Relaxed structures: La5Pb3C

In La5Pb3C, one C atom in 4 was replaced by N or P. All runs used one cell of 36 atoms, in which the atoms and the lattice relaxed.

La5Pb3C (P63/mcm), relaxed in r2SCAN:
{"group": "P6_3/mcm", "cell": {"a": 9.571, "c": 7.074}, "sites": [["C", "2b", 0, 0, 0], ["La", "4d", "1/3", "2/3", 0], ["La", "6g", 0, 0.2109, 0.25], ["Pb", "6g", 0, 0.4134, 0.75]]}

La5Pb3C (P63/mcm), relaxed in r2SCAN+SOC:
{"group": "P6_3/mcm", "cell": {"a": 9.543, "c": 7.067}, "sites": [["C", "2b", 0, 0, 0], ["La", "4d", "1/3", "2/3", 0], ["La", "6g", 0, 0.2114, 0.25], ["Pb", "6g", 0, 0.412, 0.75]]}

La5Pb3C (P63/mcm), relaxed in HSE06:
{"group": "P6_3/mcm", "cell": {"a": 9.552, "c": 7.071}, "sites": [["C", "2b", 0, 0, 0], ["La", "4d", "1/3", "2/3", 0], ["La", "6g", 0, 0.2108, 0.25], ["Pb", "6g", 0, 0.4144, 0.75]]}

N substituting for C in La5Pb3C (P63/mcm), 1 in 4, relaxed in r2SCAN:
{"group": "P-31m", "cell": {"a": 9.555, "c": 14.09}, "sites": [["C", "1b", 0, 0, 0.5], ["C", "2e", 0, 0, 0.2455], ["La", "2c", "1/3", "2/3", 0], ["La", "2d", "1/3", "2/3", 0.5], ["La", "4h", "1/3", "2/3", 0.2502], ["La", "6k", 0, 0.2113, 0.1238], ["La", "6k", 0, 0.2118, 0.6254], ["N", "1a", 0, 0, 0], ["Pb", "6k", 0, 0.4107, 0.3734], ["Pb", "6k", 0, 0.4107, 0.8762]]}

N substituting for C in La5Pb3C (P63/mcm), 1 in 4, relaxed in PBEsol:
{"group": "P-31m", "cell": {"a": 9.518, "c": 13.52}, "sites": [["C", "1b", 0, 0, 0.5], ["C", "2e", 0, 0, 0.2464], ["La", "2c", "1/3", "2/3", 0], ["La", "2d", "1/3", "2/3", 0.5], ["La", "4h", "1/3", "2/3", 0.2499], ["La", "6k", 0, 0.211, 0.1236], ["La", "6k", 0, 0.2122, 0.6253], ["N", "1a", 0, 0, 0], ["Pb", "6k", 0, 0.4085, 0.8752], ["Pb", "6k", 0, 0.4086, 0.374]]}

N substituting for C in La5Pb3C (P63/mcm), 1 in 4, relaxed in r2SCAN+SOC:
{"group": "P-31m", "cell": {"a": 9.529, "c": 14.074}, "sites": [["C", "1b", 0, 0, 0.5], ["C", "2e", 0, 0, 0.2455], ["La", "2c", "1/3", "2/3", 0], ["La", "2d", "1/3", "2/3", 0.5], ["La", "4h", "1/3", "2/3", 0.2502], ["La", "6k", 0, 0.2117, 0.1239], ["La", "6k", 0, 0.2122, 0.6254], ["N", "1a", 0, 0, 0], ["Pb", "6k", 0, 0.4094, 0.8759], ["Pb", "6k", 0, 0.4098, 0.3738]]}

N substituting for C in La5Pb3C (P63/mcm), 1 in 4, relaxed in HSE06:
{"group": "P-31m", "cell": {"a": 9.53, "c": 14.089}, "sites": [["C", "1b", 0, 0, 0.5], ["C", "2e", 0, 0, 0.2453], ["La", "2c", "1/3", "2/3", 0], ["La", "2d", "1/3", "2/3", 0.5], ["La", "4h", "1/3", "2/3", 0.2503], ["La", "6k", 0, 0.2115, 0.6255], ["La", "6k", 0, 0.2116, 0.1237], ["N", "1a", 0, 0, 0], ["Pb", "6k", 0, 0.4105, 0.3723], ["Pb", "6k", 0, 0.4122, 0.8775]]}

P substituting for C in La5Pb3C (P63/mcm), 1 in 4, relaxed in r2SCAN:
{"group": "P-31m", "cell": {"a": 9.565, "c": 14.421}, "sites": [["C", "1b", 0, 0, 0.5], ["C", "2e", 0, 0, 0.2553], ["La", "2c", "1/3", "2/3", 0], ["La", "2d", "1/3", "2/3", 0.5], ["La", "4h", "1/3", "2/3", 0.2522], ["La", "6k", 0, 0.2116, 0.6215], ["La", "6k", 0, 0.2217, 0.1407], ["P", "1a", 0, 0, 0], ["Pb", "6k", 0, 0.4109, 0.3743], ["Pb", "6k", 0, 0.4114, 0.873]]}

P substituting for C in La5Pb3C (P63/mcm), 1 in 4, relaxed in PBEsol:
{"group": "P-31m", "cell": {"a": 9.517, "c": 13.864}, "sites": [["C", "1b", 0, 0, 0.5], ["C", "2e", 0, 0, 0.2546], ["La", "2c", "1/3", "2/3", 0], ["La", "2d", "1/3", "2/3", 0.5], ["La", "4h", "1/3", "2/3", 0.2526], ["La", "6k", 0, 0.212, 0.622], ["La", "6k", 0, 0.2229, 0.1396], ["P", "1a", 0, 0, 0], ["Pb", "6k", 0, 0.4084, 0.8738], ["Pb", "6k", 0, 0.4091, 0.3746]]}

P substituting for C in La5Pb3C (P63/mcm), 1 in 4, relaxed in r2SCAN+SOC:
{"group": "P-31m", "cell": {"a": 9.535, "c": 14.418}, "sites": [["C", "1b", 0, 0, 0.5], ["C", "2e", 0, 0, 0.2553], ["La", "2c", "1/3", "2/3", 0], ["La", "2d", "1/3", "2/3", 0.5], ["La", "4h", "1/3", "2/3", 0.2523], ["La", "6k", 0, 0.2121, 0.6214], ["La", "6k", 0, 0.2221, 0.1407], ["P", "1a", 0, 0, 0], ["Pb", "6k", 0, 0.4101, 0.3745], ["Pb", "6k", 0, 0.4104, 0.873]]}

P substituting for C in La5Pb3C (P63/mcm), 1 in 4, relaxed in HSE06:
{"group": "P-31m", "cell": {"a": 9.548, "c": 14.398}, "sites": [["C", "1b", 0, 0, 0.5], ["C", "2e", 0, 0, 0.255], ["La", "2c", "1/3", "2/3", 0], ["La", "2d", "1/3", "2/3", 0.5], ["La", "4h", "1/3", "2/3", 0.2521], ["La", "6k", 0, 0.2115, 0.6216], ["La", "6k", 0, 0.2215, 0.1405], ["P", "1a", 0, 0, 0], ["Pb", "6k", 0, 0.4112, 0.374], ["Pb", "6k", 0, 0.4117, 0.8734]]}
